Relaxed structures: CO2

The crystal structure of CO2 was changed from P42/mnm to anatase, Cmce, P41212 or Pbcn. The composition was held, and the atoms and the lattice relaxed within each structure's symmetry.

CO2 (Cmce), relaxed in LDA (Quantum ESPRESSO):
{"group": "Cmce", "cell": {"a": 5.122, "b": 4.621, "c": 6.2}, "sites": [["C", "4a", 0, 0, 0], ["O", "8f", 0, 0.2046, 0.8908]]}

CO2 (Cmce), relaxed in SCAN+rVV10 (VASP):
{"group": "Cmce", "cell": {"a": 5.205, "b": 4.708, "c": 6.315}, "sites": [["C", "4a", 0, 0, 0], ["O", "8f", 0, 0.2, 0.8917]]}

CO2 (Pbcn), relaxed in LDA (Quantum ESPRESSO):
{"group": "Pbcn", "cell": {"a": 4.593, "b": 6.002, "c": 5.421}, "sites": [["C", "4c", 0, 0.3548, 0.75], ["O", "8d", 0.2104, 0.3559, 0.8695]]}

CO2 (Pbcn), relaxed in SCAN+rVV10 (VASP):
{"group": "Pbcn", "cell": {"a": 4.676, "b": 6.09, "c": 5.558}, "sites": [["C", "4c", 0, 0.3546, 0.75], ["O", "8d", 0.2074, 0.3557, 0.8659]]}
